Relaxed structures: GeSiC

In GeSiC at 9 GPa, every Si atom was replaced by Sn or Pb. Each began in the structure of GeSiC, and the atoms and the lattice relaxed at 9 GPa within its symmetry.

GeSiC (Ima2), at 9 GPa, relaxed in WC (SIESTA):
{"group": "Ima2", "cell": {"a": 2.578, "b": 5.031, "c": 11.812}, "sites": [["C", "4b", 0.25, 0.0823, 0.5912], ["Ge", "4b", 0.25, 0.2307, 0.9337], ["Si", "4b", 0.25, 0.2043, 0.2251]]}

GeSnC (Ima2), at 9 GPa, relaxed in r2SCAN (VASP):
{"group": "Ima2", "cell": {"a": 2.697, "b": 5.743, "c": 12.642}, "sites": [["C", "4b", 0.25, 0.5641, 0.5672], ["Ge", "4b", 0.25, 0.6995, 0.9504], ["Sn", "4b", 0.25, 0.7467, 0.2324]]}

GeSnC (Ima2), at 9 GPa, relaxed in PBEsol (VASP):
{"group": "Ima2", "cell": {"a": 2.688, "b": 5.735, "c": 12.538}, "sites": [["C", "4b", 0.25, 0.5622, 0.5676], ["Ge", "4b", 0.25, 0.7005, 0.9503], ["Sn", "4b", 0.25, 0.745, 0.2321]]}

GeSnC (Ima2), at 9 GPa, relaxed in WC (SIESTA):
{"group": "Ima2", "cell": {"a": 2.713, "b": 5.764, "c": 12.659}, "sites": [["C", "4b", 0.25, 0.0636, 0.5681], ["Ge", "4b", 0.25, 0.2006, 0.9501], ["Sn", "4b", 0.25, 0.2441, 0.2317]]}

GePbC (Ima2), at 9 GPa, relaxed in r2SCAN (VASP):
{"group": "Ima2", "cell": {"a": 2.709, "b": 7.037, "c": 11.217}, "sites": [["C", "4b", 0.25, 0.5399, 0.9879], ["Ge", "4b", 0.25, 0.6759, 0.5084], ["Pb", "4b", 0.25, 0.7214, 0.2537]]}

GePbC (Ima2), at 9 GPa, relaxed in PBEsol (VASP):
{"group": "Ima2", "cell": {"a": 2.705, "b": 6.94, "c": 11.131}, "sites": [["C", "4b", 0.25, 0.5391, 0.5122], ["Ge", "4b", 0.25, 0.6728, 0.9917], ["Pb", "4b", 0.25, 0.7278, 0.2461]]}

GePbC (Ima2), at 9 GPa, relaxed in WC (SIESTA):
{"group": "Ima2", "cell": {"a": 2.741, "b": 6.953, "c": 11.268}, "sites": [["C", "4b", 0.25, 0.5408, 0.9791], ["Ge", "4b", 0.25, 0.6741, 0.5138], ["Pb", "4b", 0.25, 0.7244, 0.2571]]}
